Relaxed structures: TaNbN

One point defect at a time was put into TaNbN: Nb vacancy; Ta vacancy; N interstitial. The perfect cell has 27 atoms. Its lattice was held, and the atoms relaxed.

A neutral Nb vacancy in TaNbN (P31m), 27-atom cell, relaxed in r2SCAN (VASP):
26
Lattice="2.6487 -4.5877 -4.9607 -5.2974 0 -4.9607 2.6487 4.5877 -4.9607" pbc="T T T"
Ta -0.901 -1.527 -11.152
Ta 1.773 0.017 -11.152
Ta -0.89 1.542 -11.227
N -0.017 0.029 -9.941
Nb -1.768 -2.992 -8.666
Nb 0.883 -1.529 -8.723
Nb -1.786 0.002 -8.696
Nb 3.475 0.035 -8.666
Nb 0.891 1.547 -8.696
Nb -1.784 3.089 -8.693
N 0 -3.072 -7.46
N 2.66 -1.536 -7.46
N -2.592 -1.492 -7.379
N -2.669 1.532 -7.436
N 2.588 1.499 -7.379
N 0.008 3.078 -7.436
Ta 1.811 -3.136 -6.305
Ta -3.492 -0.033 -6.17
Ta -0.905 1.568 -6.194
Ta 1.775 3.008 -6.17
Ta -0.811 -1.555 -6.118
Ta 1.752 -0.075 -6.118
N -0.005 0.009 -4.979
N 2.621 -4.54 -4.938
Nb -1.746 -0.023 -3.768
Nb 0.893 1.5 -3.768

A neutral Nb vacancy in TaNbN (P31m), 27-atom cell, relaxed in PBEsol (VASP):
26
Lattice="2.6306 -4.5563 -4.9358 -5.2612 0 -4.9358 2.6306 4.5563 -4.9358" pbc="T T T"
Ta -0.882 1.528 -11.157
Ta -0.891 -1.517 -11.099
Ta 1.759 0.013 -11.099
N -0.015 0.026 -9.881
Nb 0.875 -1.516 -8.667
Nb -1.758 -2.978 -8.621
Nb -1.774 -0.003 -8.645
Nb 3.458 0.033 -8.621
Nb 0.89 1.535 -8.645
Nb -1.768 3.063 -8.647
N -0.001 -3.049 -7.421
N -2.591 -1.489 -7.359
N 2.641 -1.523 -7.421
N -2.651 1.523 -7.406
N 2.585 1.499 -7.359
N 0.006 3.058 -7.406
Ta 1.793 -3.106 -6.261
Ta -0.896 1.552 -6.17
Ta -0.816 -1.54 -6.097
Ta 1.741 -0.063 -6.097
Ta -3.474 -0.031 -6.147
Ta 1.764 2.993 -6.147
N 2.61 -4.521 -4.917
N 0 -0.001 -4.941
Nb -1.734 -0.016 -3.743
Nb 0.881 1.494 -3.743

A neutral N interstitial in TaNbN (P31m), 27-atom cell, relaxed in r2SCAN (VASP):
{"group": "R3", "cell": {"a": 9.175, "c": 14.882}, "sites": [["N", "3a", 0, 0, 0.0061], ["N", "3a", 0, 0, 0.1795], ["N", "3a", 0, 0, 0.504], ["N", "3a", 0, 0, 0.8291], ["N", "9b", 0.0006, 0.3307, 0.5042], ["N", "9b", 0.0056, 0.6667, 0.6721], ["Nb", "9b", 0.2189, 0.4426, 0.9258], ["Nb", "9b", 0.219, 0.1084, 0.9192], ["Nb", "9b", 0.2203, 0.7743, 0.2561], ["Ta", "9b", 0.1074, 0.8866, 0.4207], ["Ta", "9b", 0.1083, 0.2192, 0.0911], ["Ta", "9b", 0.1092, 0.5522, 0.4179]]}

A neutral N interstitial in TaNbN (P31m), 27-atom cell, relaxed in PBEsol (VASP):
{"group": "R3", "cell": {"a": 9.113, "c": 14.807}, "sites": [["N", "3a", 0, 0, 0.1592], ["N", "3a", 0, 0, 0.4846], ["N", "3a", 0, 0, 0.6606], ["N", "3a", 0, 0, 0.8342], ["N", "9b", 0, 0.6714, 0.6599], ["N", "9b", 0.0006, 0.3307, 0.1593], ["Nb", "9b", 0.2187, 0.4425, 0.5802], ["Nb", "9b", 0.2188, 0.1088, 0.5741], ["Nb", "9b", 0.2206, 0.7747, 0.9106], ["Ta", "9b", 0.1078, 0.887, 0.0755], ["Ta", "9b", 0.1088, 0.2192, 0.7457], ["Ta", "9b", 0.1092, 0.5522, 0.0729]]}
